Relaxed structures: Sc5Ru4In

Films of Sc5Ru4In with (101) faces were cut to different thicknesses. Each has the bulk's composition, and bare surfaces. Indices refer to the conventional cell of the ordered crystal (P4/mmm). The in-plane lattice was held at the bulk's, and all atoms relaxed.

Sc5Ru4In (P4/mmm), relaxed in r2SCAN+rVV10:
{"group": "P4/mmm", "cell": {"a": 3.222, "c": 16.708}, "sites": [["In", "1d", 0.5, 0.5, 0.5], ["Ru", "2h", 0.5, 0.5, 0.0955], ["Ru", "2h", 0.5, 0.5, 0.2868], ["Sc", "1a", 0, 0, 0], ["Sc", "2g", 0, 0, 0.1879], ["Sc", "2g", 0, 0, 0.3722]]}

The (101) surface of Sc5Ru4In (P4/mmm), 6.3 Å film, relaxed in r2SCAN:
20
Lattice="17.0983 0 0 0 3.232 0 0 0 18.6902" pbc="T T F"
Sc 10.188 0 6.505
Ru 1.56 1.616 6.975
In 7.408 1.616 7.018
Sc 13.46 0 7.145
Ru 4.679 1.616 7.578
Sc 16.743 0 7.81
Ru 11.399 1.616 8.06
Sc 2.686 0 8.594
Ru 14.624 1.616 8.846
Sc 5.757 0 9.177
Sc 9.511 0 9.513
Ru 0.643 1.616 9.844
Sc 12.582 0 10.096
Ru 3.869 1.616 10.63
Sc 15.623 0 10.881
Ru 10.589 1.616 11.113
Sc 1.808 0 11.545
In 7.859 1.616 11.673
Ru 13.708 1.616 11.715
Sc 5.08 0 12.185

The (101) surface of Sc5Ru4In (P4/mmm), 6.3 Å film, relaxed in PBEsol:
20
Lattice="16.9537 0 0 0 3.2026 0 0 0 18.6902" pbc="T T F"
Sc 10.116 0 6.497
Ru 1.567 1.601 7.034
Sc 13.366 0 7.132
In 7.344 1.601 7.064
Ru 4.644 1.601 7.644
Sc 16.604 0 7.815
Ru 11.317 1.601 8.039
Sc 2.672 0 8.647
Ru 14.507 1.601 8.842
Sc 5.734 0 9.226
Sc 9.405 0 9.464
Ru 0.632 1.601 9.848
Sc 12.467 0 10.043
Ru 3.821 1.601 10.652
Sc 15.488 0 10.875
Ru 10.495 1.601 11.047
Sc 1.772 0 11.558
In 7.795 1.601 11.626
Ru 13.571 1.601 11.656
Sc 5.022 0 12.193

The (101) surface of Sc5Ru4In (P4/mmm), 6.3 Å film, relaxed in r2SCAN+rVV10:
20
Lattice="17.0159 0 0 0 3.2223 0 0 0 18.6902" pbc="T T F"
Sc 10.135 0 6.485
Ru 1.576 1.611 6.993
In 7.372 1.611 7.046
Sc 13.403 0 7.117
Ru 4.646 1.611 7.607
Sc 16.666 0 7.813
Ru 11.348 1.611 8.039
Sc 2.674 0 8.632
Ru 14.557 1.611 8.835
Sc 5.741 0 9.203
Sc 9.453 0 9.487
Ru 0.638 1.611 9.856
Sc 12.52 0 10.059
Ru 3.846 1.611 10.651
Sc 15.544 0 10.878
Ru 10.548 1.611 11.083
Sc 1.791 0 11.573
In 7.822 1.611 11.645
Ru 13.618 1.611 11.697
Sc 5.06 0 12.206

The (101) surface of Sc5Ru4In (P4/mmm), 9.4 Å film, relaxed in r2SCAN:
30
Lattice="17.0983 0 0 0 3.232 0 0 0 21.8352" pbc="T T F"
Sc 10.201 0 6.61
Ru 1.507 1.616 6.891
In 7.381 1.616 6.872
Sc 13.448 0 7.247
Ru 4.564 1.616 7.35
Sc 16.751 0 7.798
Ru 11.446 1.616 8.212
Sc 2.671 0 8.531
Sc 5.689 0 8.922
Ru 14.661 1.616 8.931
Sc 9.608 0 9.592
Ru 0.72 1.616 9.761
Sc 12.707 0 10.235
Ru 3.981 1.616 10.451
Sc 15.878 0 10.918
In 7.329 1.616 10.918
Ru 10.677 1.616 11.384
Sc 1.951 0 11.6
Ru 13.937 1.616 12.074
Sc 5.049 0 12.243
Sc 8.969 0 12.913
Ru 17.095 1.616 12.904
Sc 11.987 0 13.305
Ru 3.211 1.616 13.623
Sc 15.005 0 14.037
Ru 10.094 1.616 14.485
Sc 1.21 0 14.588
Ru 13.151 1.616 14.944
In 7.277 1.616 14.963
Sc 4.457 0 15.226

The (101) surface of Sc5Ru4In (P4/mmm), 9.4 Å film, relaxed in r2SCAN+rVV10:
30
Lattice="17.0159 0 0 0 3.2223 0 0 0 21.8352" pbc="T T F"
Sc 10.151 0 6.599
Ru 1.527 1.611 6.907
In 7.349 1.611 6.901
Sc 13.391 0 7.237
Ru 4.532 1.611 7.37
Sc 16.673 0 7.806
Ru 11.393 1.611 8.209
Sc 2.661 0 8.567
Sc 5.669 0 8.938
Ru 14.597 1.611 8.933
Sc 9.544 0 9.569
Ru 0.721 1.611 9.773
Sc 12.644 0 10.217
Ru 3.971 1.611 10.471
Sc 15.801 0 10.918
In 7.293 1.611 10.918
Ru 10.616 1.611 11.364
Sc 1.943 0 11.618
Ru 13.866 1.611 12.062
Sc 5.043 0 12.266
Sc 8.918 0 12.898
Ru 17.006 1.611 12.902
Sc 11.926 0 13.268
Ru 3.194 1.611 13.627
Sc 14.93 0 14.03
Ru 10.055 1.611 14.465
Sc 1.196 0 14.598
In 7.238 1.611 14.934
Ru 13.06 1.611 14.928
Sc 4.436 0 15.236

The (101) surface of Sc5Ru4In (P4/mmm), 12.6 Å film, relaxed in r2SCAN:
40
Lattice="17.0983 0 0 0 3.232 0 0 0 24.9802" pbc="T T F"
Sc 10.174 0 6.643
Ru 1.473 1.616 6.839
In 7.379 1.616 6.758
Sc 13.417 0 7.287
Ru 4.584 1.616 7.275
Sc 16.734 0 7.772
Ru 11.449 1.616 8.265
Sc 2.664 0 8.452
Sc 5.712 0 8.843
Ru 14.662 1.616 8.941
Sc 9.652 0 9.635
Ru 0.713 1.616 9.697
Sc 12.741 0 10.298
Ru 3.938 1.616 10.321
Sc 15.899 0 10.921
In 7.322 1.616 10.922
Ru 10.774 1.616 11.476
Sc 1.926 0 11.572
Sc 4.963 0 12.114
Ru 13.993 1.616 12.151
Ru 0.055 1.616 12.829
Sc 9.084 0 12.866
Sc 12.121 0 13.408
Ru 3.273 1.616 13.504
Sc 15.247 0 14.059
In 6.725 1.616 14.058
Sc 1.307 0 14.682
Ru 10.109 1.616 14.659
Sc 4.396 0 15.345
Ru 13.334 1.616 15.283
Ru 16.484 1.616 16.04
Sc 8.335 0 16.137
Sc 11.384 0 16.528
Ru 2.598 1.616 16.715
Sc 14.412 0 17.208
Sc 0.63 0 17.693
Ru 9.463 1.616 17.705
Ru 12.575 1.616 18.141
In 6.669 1.616 18.223
Sc 3.874 0 18.337

The (101) surface of Sc5Ru4In (P4/mmm), 12.6 Å film, relaxed in PBEsol:
40
Lattice="16.9537 0 0 0 3.2026 0 0 0 24.9802" pbc="T T F"
Sc 10.099 0 6.694
In 7.319 1.601 6.823
Ru 1.474 1.601 6.911
Sc 13.315 0 7.313
Ru 4.535 1.601 7.338
Sc 16.581 0 7.796
Ru 11.365 1.601 8.304
Sc 2.643 0 8.517
Sc 5.675 0 8.885
Ru 14.535 1.601 8.97
Sc 9.555 0 9.65
Ru 0.7 1.601 9.72
Sc 12.635 0 10.307
Ru 3.906 1.601 10.354
Sc 15.761 0 10.931
In 7.257 1.601 10.934
Ru 10.682 1.601 11.474
Sc 1.908 0 11.589
Sc 4.93 0 12.128
Ru 13.873 1.601 12.151
Ru 0.056 1.601 12.83
Sc 8.999 0 12.852
Sc 12.021 0 13.392
Ru 3.247 1.601 13.506
Sc 15.121 0 14.049
In 6.671 1.601 14.047
Ru 10.023 1.601 14.626
Sc 1.294 0 14.673
Sc 4.374 0 15.33
Ru 13.229 1.601 15.26
Ru 16.347 1.601 16.01
Sc 8.254 0 16.095
Sc 11.285 0 16.463
Ru 2.563 1.601 16.676
Sc 14.302 0 17.185
Ru 9.394 1.601 17.642
Sc 0.614 0 17.667
Ru 12.455 1.601 18.07
In 6.61 1.601 18.157
Sc 3.829 0 18.287

The (101) surface of Sc5Ru4In (P4/mmm), 12.6 Å film, relaxed in r2SCAN+rVV10:
40
Lattice="17.0159 0 0 0 3.2223 0 0 0 24.9802" pbc="T T F"
Sc 10.124 0 6.637
In 7.35 1.611 6.787
Ru 1.483 1.611 6.854
Sc 13.358 0 7.286
Ru 4.549 1.611 7.295
Sc 16.653 0 7.782
Ru 11.394 1.611 8.27
Sc 2.651 0 8.483
Sc 5.693 0 8.858
Ru 14.594 1.611 8.95
Sc 9.588 0 9.621
Ru 0.713 1.611 9.711
Sc 12.675 0 10.292
Ru 3.925 1.611 10.337
Sc 15.822 0 10.925
In 7.282 1.611 10.926
Ru 10.715 1.611 11.466
Sc 1.921 0 11.588
Sc 4.949 0 12.128
Ru 13.922 1.611 12.147
Ru 0.058 1.611 12.833
Sc 9.031 0 12.853
Sc 12.059 0 13.393
Ru 3.265 1.611 13.514
Sc 15.174 0 14.055
In 6.698 1.611 14.055
Ru 10.055 1.611 14.643
Sc 1.304 0 14.688
Ru 13.267 1.611 15.269
Sc 4.392 0 15.359
Ru 16.402 1.611 16.03
Sc 8.287 0 16.122
Sc 11.328 0 16.497
Ru 2.586 1.611 16.71
Sc 14.343 0 17.198
Sc 0.622 0 17.694
Ru 9.431 1.611 17.685
Ru 12.497 1.611 18.126
In 6.629 1.611 18.193
Sc 3.856 0 18.343
